Crystal record: ScHf2B6 (P6/mmm)

The starting structure is a calculated one from the Alexandria database (agm005607287).

r2SCAN: meta-GGA DFT (our DFT code), gave the structure
PBEsol: plane-wave DFT (our DFT code), relaxed for itself

Computing times, on virtual CPUs of a shared AMD EPYC server
Method | k-points | One run
r2SCAN (our DFT code) | 6×6×9 | 20 s on 1 CPU
PBEsol (our DFT code) | 6×6×9 | 14 s on 1 CPU
r2SCAN+D3(BJ)-ATM (our DFT code) | 6×6×9 | 11 s on 1 CPU
r2SCAN-L (VASP) | 6×6×9 | not given
HSE06 (our DFT code) | 6×6×9 | 33 s on 4 CPUs
RPA@r2SCAN (VASP) | n/a | not given
One run is the wall time to compute the 9-atom cell from scratch, at fixed geometry with those k-points, plus any analysis of its bands, orbitals and charges, which differs between methods. The RPA's time for a cell covers about twenty starts of its program, on the primitive cell and several k-meshes, which count as one run.

The resistivity is only the part that phonons cause in a perfect, ordered crystal, by the Boltzmann equation with harmonic phonons and no thermal expansion. In tests, half of 74 compounds measured 1.1 to 2 times r2SCAN's value, or 1.2 to 2.1 times PBEsol's, in part from their defects. A quarter measured more, carbides often several times as much, and a few about a third less than was computed. Spin-orbit coupling is left out, and can matter with Hf: in tests with Ta, W, Re, Ir and Pt, leaving it out put the resistivity 4 to 36% low. The mean over directions is the inverse of the mean conductivity, and is near a polycrystal's value.

Method | Formation energy (eV/atom) | Volume per atom (Å³) | Resistivity from phonons at 300 K (mean over directions), in μΩ cm | Bulk modulus (GPa)
r2SCAN | −1.042 | 9.91 | 6.05 | n/a
PBEsol | −1.044 | 9.74 | 5.72 | 242

It has no band gap in r2SCAN, and the states at the Fermi level are mainly Hf d, B p and Sc d. It has none in HSE06 either.

At 0 K, r2SCAN finds no imaginary vibration in a supercell of 144 atoms. The RPA's numerical error is about 5 meV per atom in a crystal with a clear gap and 15 in one without, or at times three times that, so it doesn't resolve smaller differences. In RPA@r2SCAN (VASP), at the r2SCAN geometry, this crystal's formation energy from the elements is −0.995 eV/atom.

data_ScHf2B6
_symmetry_space_group_name_H-M 'P6/mmm'
_symmetry_Int_Tables_number 191
_cell_length_a 5.432
_cell_length_b 5.432
_cell_length_c 3.49
_cell_angle_alpha 90
_cell_angle_beta 90
_cell_angle_gamma 120
loop_
_atom_site_label
_atom_site_fract_x
_atom_site_fract_y
_atom_site_fract_z
B1 0 0.3329 0.5
Sc1 0 0 0
Hf1 0.3333 0.6667 0